Relaxed structures: Ti2NCl

In Ti2NCl, one N atom in 9 was replaced by C or O. All runs used one cell of 36 atoms, in which the atoms and the lattice relaxed.

C substituting for N in Ti2NCl (P-6m2), 1 in 9, relaxed in PBE (VASP):
{"group": "R3m", "cell": {"a": 9.012, "c": 19.328}, "sites": [["C", "3a", 0, 0, 0.0001], ["Cl", "9b", 0.1109, 0.2219, 0.8345], ["Cl", "9b", 0.111, 0.2219, 0.4994], ["Cl", "9b", 0.111, 0.5555, 0.8326], ["N", "3a", 0, 0, 0.3334], ["N", "3a", 0, 0, 0.6665], ["N", "18c", 0.0018, 0.3339, 0.3333], ["Ti", "9b", 0.2208, 0.1104, 0.2657], ["Ti", "9b", 0.2208, 0.4416, 0.5994], ["Ti", "9b", 0.221, 0.4419, 0.7341], ["Ti", "9b", 0.2214, 0.1107, 0.7345], ["Ti", "9b", 0.2217, 0.1108, 0.4008], ["Ti", "9b", 0.2219, 0.1109, 0.5989]]}

O substituting for N in Ti2NCl (P-6m2), 1 in 9, relaxed in PBE (VASP):
{"group": "R3m", "cell": {"a": 8.974, "c": 19.392}, "sites": [["Cl", "9b", 0.1109, 0.5555, 0.4995], ["Cl", "9b", 0.1111, 0.2221, 0.5001], ["Cl", "9b", 0.1111, 0.5555, 0.8338], ["N", "3a", 0, 0, 0.3333], ["N", "3a", 0, 0, 0.6665], ["N", "18c", 0.0003, 0.3322, 0], ["O", "3a", 0, 0, 0.0003], ["Ti", "9b", 0.2194, 0.4389, 0.735], ["Ti", "9b", 0.2201, 0.4402, 0.5981], ["Ti", "9b", 0.2215, 0.1107, 0.734], ["Ti", "9b", 0.222, 0.111, 0.4009], ["Ti", "9b", 0.2222, 0.4444, 0.2659], ["Ti", "9b", 0.2222, 0.4444, 0.9328]]}
